Relaxed structures: Hf2ZrS4Se2

One point defect at a time was put into a sheet of Hf2ZrS4Se2: Hf vacancy (site 2 of 2); Zr vacancy. The perfect cell has 36 atoms. Its lattice was held, and the atoms relaxed.

A sheet of Hf2ZrS4Se2, relaxed in r2SCAN:
36
Lattice="12.8244 0.0019 0 -6.405 11.1104 0 0 0 16.253" pbc="T T F"
Se 1.064 1.865 6.525
Se 7.476 1.866 6.525
Se -2.139 7.42 6.525
Se 4.274 7.421 6.525
S -2.142 3.719 6.716
S 4.27 3.72 6.716
S 1.091 5.523 6.719
S 7.503 5.524 6.719
S -5.344 9.274 6.716
S 1.068 9.275 6.716
S -2.112 11.078 6.719
S 4.3 11.079 6.719
Hf 6.41 0.002 8.126
Hf 12.822 0.003 8.126
Zr 3.232 1.838 8.126
Zr 9.644 1.839 8.126
Hf -0.031 3.723 8.126
Hf 6.381 3.724 8.126
Hf 3.207 5.557 8.126
Hf 9.62 5.558 8.126
Zr 0.029 7.393 8.126
Zr 6.442 7.394 8.126
Hf -3.234 9.279 8.126
Hf 3.178 9.279 8.126
S -1.03 1.852 9.534
S 5.382 1.853 9.534
S -1.082 5.554 9.537
S 5.33 5.555 9.537
S -4.233 7.408 9.534
S 2.18 7.408 9.534
S -4.284 11.109 9.537
S 2.128 11.11 9.537
Se 2.126 3.703 9.728
Se 8.538 3.704 9.728
Se -1.077 9.258 9.728
Se 5.335 9.259 9.728

A sheet of Hf2ZrS4Se2, relaxed in PBEsol:
36
Lattice="12.6207 0.0015 0 -6.3035 10.9338 0 0 0 16.253" pbc="T T F"
Se 1.049 1.835 6.509
Se 7.359 1.836 6.509
Se -2.103 7.302 6.509
Se 4.207 7.303 6.509
S -2.109 3.658 6.7
S 4.202 3.659 6.7
S 1.072 5.438 6.703
S 7.382 5.439 6.703
S -5.261 9.125 6.7
S 1.05 9.126 6.7
S -2.08 10.905 6.703
S 4.23 10.906 6.703
Hf 6.308 0.002 8.126
Hf 12.619 0.003 8.126
Zr 3.18 1.809 8.126
Zr 9.491 1.81 8.126
Hf -0.03 3.663 8.126
Hf 6.281 3.664 8.126
Hf 3.157 5.469 8.126
Hf 9.467 5.47 8.126
Zr 0.028 7.276 8.126
Zr 6.339 7.277 8.126
Hf -3.181 9.13 8.126
Hf 3.129 9.131 8.126
S 2.088 0 9.553
S 8.399 0.001 9.553
S -1.017 1.823 9.55
S 5.294 1.823 9.55
S -1.064 5.467 9.553
S 5.247 5.468 9.553
S -4.168 7.29 9.55
S 2.142 7.29 9.55
Se 2.093 3.642 9.744
Se 8.403 3.643 9.744
Se -1.059 9.109 9.744
Se 5.251 9.11 9.744

A neutral Hf vacancy (site 2 of 2) in a sheet of Hf2ZrS4Se2, 36-atom cell, spin-polarized, relaxed in r2SCAN:
35
Lattice="12.8244 0.0019 0 -6.405 11.1104 0 0 0 16.253" pbc="T T F"
S 1.248 5.776 6.261
Se -2.26 7.42 6.406
Se 4.37 7.557 6.407
Se 7.618 1.873 6.647
S 4.358 3.614 6.636
S 1.155 9.389 6.613
S 7.495 5.517 6.719
S -2.09 11.058 6.682
S -5.413 9.399 6.842
S 10.811 0.055 6.93
S 10.596 3.603 6.891
Se 0.914 2.353 7.176
Hf 3.168 5.6 7.728
Zr 0.059 7.306 7.756
Zr 3.406 1.738 8.126
Hf 6.405 3.752 8.135
Hf -3.124 5.51 8.126
Zr 6.473 7.376 8.126
Hf -3.246 9.244 8.118
Hf 3.2 9.267 8.126
Hf 0.095 11.061 8.126
Hf 12.765 0.017 8.525
Zr 9.735 1.857 8.497
Se 1.628 3.589 9.077
S 2.158 7.274 9.323
S 5.188 5.552 9.411
S -1.024 5.688 9.362
S -4.231 7.418 9.534
S 5.411 1.844 9.571
Se -1.012 9.131 9.606
S 2.073 10.977 9.64
S -4.149 11.086 9.617
Se 8.477 3.809 9.847
Se 5.265 9.107 9.846
S 11.654 1.591 9.992

A neutral Hf vacancy (site 2 of 2) in a sheet of Hf2ZrS4Se2, 36-atom cell, spin-polarized, relaxed in PBEsol:
35
Lattice="12.6207 0.0015 0 -6.3035 10.9338 0 0 0 16.253" pbc="T T F"
S 1.231 5.67 6.248
Se -2.231 7.3 6.392
Se 4.31 7.449 6.392
Se 7.517 1.84 6.637
S 4.289 3.545 6.62
S 1.143 9.246 6.594
S 7.385 5.427 6.707
S -2.062 10.893 6.673
S -5.332 9.253 6.83
S 10.645 0.059 6.919
S 10.427 3.508 6.874
Se 0.838 2.352 7.176
Hf 3.126 5.512 7.727
Zr 0.06 7.198 7.744
Zr 3.335 1.72 8.126
Hf 6.305 3.687 8.132
Hf -3.049 5.408 8.126
Zr 6.38 7.253 8.126
Hf -3.19 9.098 8.121
Hf 3.156 9.116 8.126
Hf 0.092 10.885 8.126
Hf 12.567 0.008 8.526
Zr 9.574 1.822 8.509
Se 1.539 3.566 9.077
S 2.121 7.151 9.334
S 5.1 5.466 9.423
S -0.975 5.617 9.379
S -4.156 7.293 9.546
S 5.313 1.814 9.58
Se -0.984 8.97 9.616
S -4.073 10.915 9.633
S 2.038 10.794 9.659
Se 8.341 3.755 9.861
Se 5.176 8.948 9.861
S 11.482 1.57 10.005

A neutral Zr vacancy in a sheet of Hf2ZrS4Se2, 36-atom cell, spin-polarized, relaxed in r2SCAN:
35
Lattice="12.8244 0.0019 0 -6.405 11.1104 0 0 0 16.253" pbc="T T F"
S 4.411 3.947 6.294
Se 7.524 1.782 6.418
Se 4.338 7.56 6.41
S 0.956 5.546 6.64
S 7.555 5.642 6.626
Se -2.198 7.537 6.63
S 10.652 3.727 6.68
S 1.066 9.275 6.717
S 4.436 11.085 6.845
S -5.341 9.407 6.913
S -2.183 10.988 6.888
Se 1.559 1.983 7.17
Hf 3.268 5.525 7.731
Hf 6.303 3.711 7.809
Hf 6.324 0.052 8.126
Zr 9.622 1.8 8.12
Hf -0.199 3.82 8.126
Hf 9.545 5.601 8.126
Zr 0.052 7.432 8.133
Zr 6.428 7.402 8.126
Hf 3.159 9.291 8.126
Hf -3.262 9.353 8.444
Hf -6.349 11.076 8.522
Se 2.271 3.215 9.083
S 5.217 5.486 9.34
S 5.425 1.96 9.365
S 2.243 7.288 9.408
S 8.532 0.001 9.536
S -1.117 1.957 9.613
Se 8.407 3.697 9.623
S -1.102 5.577 9.573
S 8.516 7.305 9.627
Se 5.248 9.134 9.843
Se -0.981 9.259 9.835
S -4.411 10.874 9.959

A neutral Zr vacancy in a sheet of Hf2ZrS4Se2, 36-atom cell, spin-polarized, relaxed in PBEsol:
35
Lattice="12.6207 0.0015 0 -6.3035 10.9338 0 0 0 16.253" pbc="T T F"
S 4.329 3.883 6.279
Se 7.407 1.748 6.406
Se 4.278 7.453 6.395
S 0.933 5.454 6.623
S 7.437 5.562 6.607
Se -2.172 7.427 6.617
S 10.49 3.663 6.671
S 1.04 9.135 6.705
S 4.371 10.911 6.833
S -5.26 9.262 6.9
S -2.179 10.798 6.864
Se 1.598 1.915 7.171
Hf 3.212 5.448 7.73
Hf 6.206 3.656 7.801
Hf 6.196 0.067 8.126
Zr 9.466 1.776 8.127
Hf -0.181 3.751 8.126
Hf 9.393 5.512 8.126
Zr 0.046 7.314 8.126
Zr 6.321 7.287 8.126
Hf 3.1 9.148 8.126
Hf -3.212 9.199 8.452
Hf -6.26 10.897 8.522
Se 2.298 3.126 9.082
S 5.337 1.962 9.389
S 5.128 5.399 9.353
S 2.207 7.166 9.42
S 8.386 0.005 9.548
S -1.1 1.935 9.63
Se 8.261 3.64 9.636
S -1.078 5.484 9.582
S 8.373 7.182 9.646
Se -0.959 9.112 9.847
Se 5.157 8.974 9.858
S -4.346 10.712 9.974
